Computed properties of KScRu2O6 (Amm2)

KScRu2O6 was built from KScTi2O6 (Amm2; itself made from BaTiO3 by substitution) by replacing Ti by Sn, then replacing Sn by Hf, then replacing Hf by Ru.

The geometry is from PBE (VASP, 520 eV cutoff) under symmetry constraints. Single-point runs followed with r2SCAN (VASP). Values from the machine-learned potential MACE-MPA-0 follow a separate relaxation.

Computing times, on virtual CPUs of a shared server
Method | k-points | One run
PBE (VASP) | 4×7×7 | 4.9 min on 2 CPUs
r2SCAN (VASP) | 4×7×7 | 19 min on 2 CPUs
MACE-MPA-0 | n/a | under 1 s on 1 CPU
One run is the wall time to compute the 10-atom cell from scratch, at fixed geometry with those k-points, plus any analysis of its bands, orbitals and charges, which differs between methods.

A machine-learned potential finds that this structure, once disturbed, distorts and gains at least 91 meV per atom. PBE often misses the gap of magnetic compounds like this one. The density of states is a broadened average over interpolated bands, and can be 20% or more from the value at the Fermi level itself. The spins were started parallel, and another order may lie lower.

data_KScRu2O6
_symmetry_space_group_name_H-M 'Amm2'
_symmetry_Int_Tables_number 38
_cell_length_a 7.668
_cell_length_b 5.537
_cell_length_c 5.752
_cell_angle_alpha 90
_cell_angle_beta 90
_cell_angle_gamma 90
loop_
_atom_site_label
_atom_site_fract_x
_atom_site_fract_y
_atom_site_fract_z
O1 0.2857 0.2349 0.2238
O2 0 0 0.4975
O3 0.5 0 0.4691
K1 0 0 0.9925
Sc1 0.5 0 0.1102
Ru1 0.2459 0 0.4977

At 0 K, MACE-MPA-0 finds it unstable, with imaginary vibration at the zone centre (down to 46i cm⁻¹).

Method | Formation energy (eV/atom) | Spin moment per atom (μB) | Volume per atom (Å³) | Density of states at E_F (states/eV per atom)
PBE | −1.540 | 0.16 | 12.21 | 0.63
MACE-MPA-0 | −1.648 | n/a | 12.59 | n/a
r2SCAN | n/a | 0.40 | n/a | 0.35

It has no band gap in PBE, and the states at the Fermi level are mainly Ru d and O p.